Relaxed structures: YAuSn

In YAuSn, every Au atom was replaced by Zn or Ag. Each began in the structure of YAuSn, and the atoms and the lattice relaxed within its symmetry.

YAgSn (P63mc), relaxed in PBEsol:
{"group": "P6_3mc", "cell": {"a": 4.666, "c": 7.296}, "sites": [["Ag", "2b", "1/3", "2/3", 0.5648], ["Sn", "2b", "1/3", "2/3", 0.974], ["Y", "2a", 0, 0, 0.2535]]}

YZnSn (P63mc), held on the lattice of YAuSn, relaxed in PBEsol:
{"group": "P6_3mc", "cell": {"a": 4.641, "c": 7.334}, "sites": [["Sn", "2b", "1/3", "2/3", 0.014], ["Y", "2a", 0, 0, 0.264], ["Zn", "2b", "1/3", "2/3", 0.5143]]}

YZnSn (started in P63mc), held on the lattice of YAuSn, relaxed in r2SCAN:
{"group": "P6_3/mmc", "cell": {"a": 4.669, "c": 7.48}, "sites": [["Sn", "2d", "1/3", "2/3", 0.75], ["Y", "2a", 0, 0, 0], ["Zn", "2c", "1/3", "2/3", 0.25]]}
